Relaxed structures: BaSrZnWO6

In BaSrZnWO6, every W atom was replaced by Mo or Te. Each began in the structure of BaSrZnWO6, and the atoms and the lattice relaxed within its symmetry.

BaSrZnWO6 (F-43m), relaxed in HSE06 (our DFT code):
{"group": "F-43m", "cell": {"a": 8.037}, "sites": [["Ba", "4a", 0, 0, 0], ["O", "24g", 0.0122, 0.25, 0.75], ["Sr", "4b", 0, 0, 0.5], ["W", "4d", 0.25, 0.25, 0.75], ["Zn", "4c", 0.25, 0.25, 0.25]]}

BaSrZnWO6 (F-43m), relaxed in LDA+U (our DFT code):
{"group": "F-43m", "cell": {"a": 7.927}, "sites": [["Ba", "4a", 0, 0, 0], ["O", "24g", 0.0097, 0.25, 0.75], ["Sr", "4b", 0, 0, 0.5], ["W", "4d", 0.25, 0.25, 0.75], ["Zn", "4c", 0.25, 0.25, 0.25]]}

BaSrZnWO6 (F-43m), relaxed in TM (VASP):
{"group": "F-43m", "cell": {"a": 8.055}, "sites": [["Ba", "4a", 0, 0, 0], ["O", "24g", 0.0099, 0.25, 0.75], ["Sr", "4b", 0, 0, 0.5], ["W", "4d", 0.25, 0.25, 0.75], ["Zn", "4c", 0.25, 0.25, 0.25]]}

BaSrZnWO6 (F-43m), relaxed in r2SCAN0+SOC (our DFT code):
{"group": "F-43m", "cell": {"a": 7.995}, "sites": [["Ba", "4a", 0, 0, 0], ["O", "24g", 0.0119, 0.25, 0.75], ["Sr", "4b", 0, 0, 0.5], ["W", "4d", 0.25, 0.25, 0.75], ["Zn", "4c", 0.25, 0.25, 0.25]]}

BaSrZnMoO6 (F-43m), relaxed in HSE06 (our DFT code):
{"group": "F-43m", "cell": {"a": 8.013}, "sites": [["Ba", "4a", 0, 0, 0], ["Mo", "4d", 0.25, 0.25, 0.75], ["O", "24g", 0.0126, 0.25, 0.75], ["Sr", "4b", 0, 0, 0.5], ["Zn", "4c", 0.25, 0.25, 0.25]]}

BaSrZnMoO6 (F-43m), relaxed in PBEsol (VASP):
{"group": "F-43m", "cell": {"a": 7.991}, "sites": [["Ba", "4a", 0, 0, 0], ["Mo", "4d", 0.25, 0.25, 0.75], ["O", "24g", 0.0104, 0.25, 0.75], ["Sr", "4b", 0, 0, 0.5], ["Zn", "4c", 0.25, 0.25, 0.25]]}

BaSrZnMoO6 (F-43m), relaxed in LDA+U (our DFT code):
{"group": "F-43m", "cell": {"a": 7.908}, "sites": [["Ba", "4a", 0, 0, 0], ["Mo", "4d", 0.25, 0.25, 0.75], ["O", "24g", 0.0099, 0.25, 0.75], ["Sr", "4b", 0, 0, 0.5], ["Zn", "4c", 0.25, 0.25, 0.25]]}

BaSrZnMoO6 (F-43m), relaxed in TM (VASP):
{"group": "F-43m", "cell": {"a": 8.036}, "sites": [["Ba", "4a", 0, 0, 0], ["Mo", "4d", 0.25, 0.25, 0.75], ["O", "24g", 0.0101, 0.25, 0.75], ["Sr", "4b", 0, 0, 0.5], ["Zn", "4c", 0.25, 0.25, 0.25]]}

BaSrZnMoO6 (F-43m), relaxed in LDA (SIESTA):
{"group": "F-43m", "cell": {"a": 7.926}, "sites": [["Ba", "4a", 0, 0, 0], ["Mo", "4d", 0.25, 0.25, 0.75], ["O", "24g", 0.0091, 0.25, 0.75], ["Sr", "4b", 0, 0, 0.5], ["Zn", "4c", 0.25, 0.25, 0.25]]}

BaSrZnTeO6 (F-43m), relaxed in HSE06 (our DFT code):
{"group": "F-43m", "cell": {"a": 8.051}, "sites": [["Ba", "4a", 0, 0, 0], ["O", "24g", 0.0118, 0.25, 0.75], ["Sr", "4b", 0, 0, 0.5], ["Te", "4d", 0.25, 0.25, 0.75], ["Zn", "4c", 0.25, 0.25, 0.25]]}

BaSrZnTeO6 (F-43m), relaxed in r2SCAN (our DFT code):
{"group": "F-43m", "cell": {"a": 8.053}, "sites": [["Ba", "4a", 0, 0, 0], ["O", "24g", 0.0104, 0.25, 0.75], ["Sr", "4b", 0, 0, 0.5], ["Te", "4d", 0.25, 0.25, 0.75], ["Zn", "4c", 0.25, 0.25, 0.25]]}

BaSrZnTeO6 (F-43m), relaxed in LDA+U (our DFT code):
{"group": "F-43m", "cell": {"a": 7.947}, "sites": [["Ba", "4a", 0, 0, 0], ["O", "24g", 0.0087, 0.25, 0.75], ["Sr", "4b", 0, 0, 0.5], ["Te", "4d", 0.25, 0.25, 0.75], ["Zn", "4c", 0.25, 0.25, 0.25]]}

BaSrZnTeO6 (F-43m), relaxed in r2SCAN0+SOC (our DFT code):
{"group": "F-43m", "cell": {"a": 8.002}, "sites": [["Ba", "4a", 0, 0, 0], ["O", "24g", 0.0118, 0.25, 0.75], ["Sr", "4b", 0, 0, 0.5], ["Te", "4d", 0.25, 0.25, 0.75], ["Zn", "4c", 0.25, 0.25, 0.25]]}
